Relaxed structures: Sc3NiC4

In Sc3NiC4, every Sc atom was replaced by Li, Mg or Ta. Each began in the structure of Sc3NiC4, and the atoms and the lattice relaxed within its symmetry.

Sc3NiC4 (Immm), relaxed in PBEsol (VASP):
{"group": "Immm", "cell": {"a": 3.42, "b": 4.329, "c": 11.77}, "sites": [["C", "8l", 0, 0.3319, 0.1234], ["Ni", "2a", 0, 0, 0], ["Sc", "2c", 0, 0, 0.5], ["Sc", "4j", 0, 0.5, 0.3124]]}

Li3NiC4 (Immm), relaxed in PBE (CP2K):
{"group": "Immm", "cell": {"a": 3.472, "b": 4.248, "c": 11.147}, "sites": [["C", "8l", 0, 0.3495, 0.1164], ["Li", "2c", 0, 0, 0.5], ["Li", "4j", 0, 0.5, 0.3163], ["Ni", "2a", 0, 0, 0]]}

Ta3NiC4 (Immm), relaxed in PBE (CP2K):
{"group": "Immm", "cell": {"a": 3.151, "b": 4.452, "c": 11.804}, "sites": [["C", "8l", 0, 0.3312, 0.1324], ["Ni", "2a", 0, 0, 0], ["Ta", "2c", 0, 0, 0.5], ["Ta", "4j", 0, 0.5, 0.3146]]}

Li3NiC4 (Immm), held on the lattice of Sc3NiC4, relaxed in PBEsol (VASP):
{"group": "Immm", "cell": {"a": 3.42, "b": 4.329, "c": 11.77}, "sites": [["C", "8l", 0, 0.3518, 0.1102], ["Li", "2c", 0, 0, 0.5], ["Li", "4j", 0, 0.5, 0.318], ["Ni", "2a", 0, 0, 0]]}

Li3NiC4 (Immm), held on the lattice of Sc3NiC4, relaxed in PBE (CP2K):
{"group": "Immm", "cell": {"a": 3.443, "b": 4.373, "c": 11.903}, "sites": [["C", "8l", 0, 0.3532, 0.1113], ["Li", "2c", 0, 0, 0.5], ["Li", "4j", 0, 0.5, 0.3177], ["Ni", "2a", 0, 0, 0]]}
